Computed properties of Sr6TaO8 (Fm-3m)

The starting structure is a calculated one from the Alexandria database (agm006047062).

How was it computed?
The geometry is from r2SCAN (VASP, 520 eV cutoff) under symmetry constraints. Single-point runs followed with the hybrid HSE06 (VASP). Values from PBEsol (VASP) and the machine-learned potential SevenNet-l3i5 follow a separate relaxation.

Computing times, on virtual CPUs of a shared Intel Xeon server
Method | k-points | One run
r2SCAN (VASP) | 5×5×5 | not given
r2SCAN (GPAW) | 5×5×5 | 22 min on 8 CPUs
PBEsol (VASP) | 5×5×5 | not given
revTPSS (VASP) | 5×5×5 | not given
MS-PBEl (VASP) | 5×5×5 | not given
HSE06 (VASP) | 6×6×6 | not given
SevenNet-l3i5 | n/a | under 1 s on 1 CPU
One run is the wall time to compute the 15-atom cell from scratch, at fixed geometry with those k-points, plus any analysis of its bands, orbitals and charges, which differs between methods. HSE06 (VASP) takes its exact exchange from every second k-point along each axis.

HSE06 tends to make a metal's bands too wide and its moments too large, so a GGA is often nearer to measurement. The density of states is a broadened average over interpolated bands, and can be 20% or more from the value at the Fermi level itself.

Where are the atoms?
The crystal is cubic, Fm-3m (No. 225), with a = 10.198 Å. Its sites are O 8c (1/4, 1/4, 1/4), 24e (0, 0, 0.1979); Sr 24d (0, 1/4, 1/4); Ta 4a (0, 0, 0).

What does the calculation predict?
Property | Method and value
Formation energy (eV/atom) | r2SCAN gives −3.024, PBEsol gives −2.850, SevenNet-l3i5 gives −2.743
Volume per atom (Å³) | r2SCAN gives 17.68, PBEsol gives 17.17, SevenNet-l3i5 gives 18.04
Bulk modulus (GPa) | SevenNet-l3i5 gives 73
Density of states within 0.4 eV of E_F (states/eV per atom) | r2SCAN gives 0.29, HSE06 gives 0.22, PBEsol gives 0.31
Shear modulus (GPa) | SevenNet-l3i5 gives 39
Debye temperature from elasticity (K) | SevenNet-l3i5 gives 348
Highest phonon at Γ (cm⁻¹) | SevenNet-l3i5 gives 521

It has no band gap in r2SCAN, and the states at the Fermi level are mainly Sr d, O p and Ta d. It has none in HSE06 either. Local-orbital PBEsol in the program SIESTA disagrees on the shear modulus, giving 57 GPa.

What is known of its stability?
At 0 K, local-orbital PBEsol in the program SIESTA finds no imaginary vibration at the zone centre.